Computed properties of Sb3AsN4O4 (Cm)

Sb3AsN4O4 was built from Ta3NbN4O4 (Cm; itself made from TaNO by substitution) by replacing Ta by Sb, then replacing Nb by As.

How was it computed?
VASP relaxed the cell in PBE, with PBE PAW potentials (N, O, As, Sb), a 520 eV cutoff, Gaussian smearing of 0.1 eV. That geometry also served for LAK (VASP). A copy was also relaxed with the machine-learned potential PET-MAD-S 1.6.

Computing times, on virtual CPUs of a shared server
Method | k-points | One run
PBE (VASP) | 8×8×5 | 4.4 min on 2 CPUs
LAK (VASP) | 8×8×5 | 3.9 min on 8 CPUs
PET-MAD-S 1.6 | n/a | under 1 s on 1 CPU
One run is the wall time to compute the 12-atom cell from scratch, at fixed geometry with those k-points, plus any analysis of its bands, orbitals and charges, which differs between methods.

A machine-learned potential finds that this structure, once disturbed, distorts and gains at least 12 meV per atom.

Where are the atoms?
The crystal is monoclinic (Cm). Its primitive cell in POSCAR format:
Sb3AsN4O4
1.0
5.6822 3.7692 0.0434
6.8186 -0.0085 0.0434
-1.9016 -0.5721 -6.3325
N O As Sb
4 4 1 3
Direct
0.242 0.242 0.8532
0.7629 0.7629 0.1549
0.5553 0.5553 0.8801
0.4379 0.4379 0.1237
0.3779 0.3779 0.4828
0.6141 0.6141 0.5048
0.1554 0.1554 0.2282
0.8489 0.8489 0.7617
0.3148 0.3148 0.2068
0.3949 0.3949 0.7929
0.6042 0.6042 0.2076
0.6916 0.6916 0.8032

What does the calculation predict?
Band gap (eV): PBE gives 0.00, LAK gives 0.38
Formation energy (eV/atom): PBE gives −0.169
Volume per atom (Å³): PBE gives 13.56, PET-MAD-S 1.6 gives 13.10
Bulk modulus (GPa): PET-MAD-S 1.6 gives 164

It has no band gap in PBE. In Quantum ESPRESSO, PBE gives a formation energy of −0.091 eV/atom.

What is known of its stability?
At 0 K, PET-MAD-S 1.6 finds no imaginary vibration at the zone centre.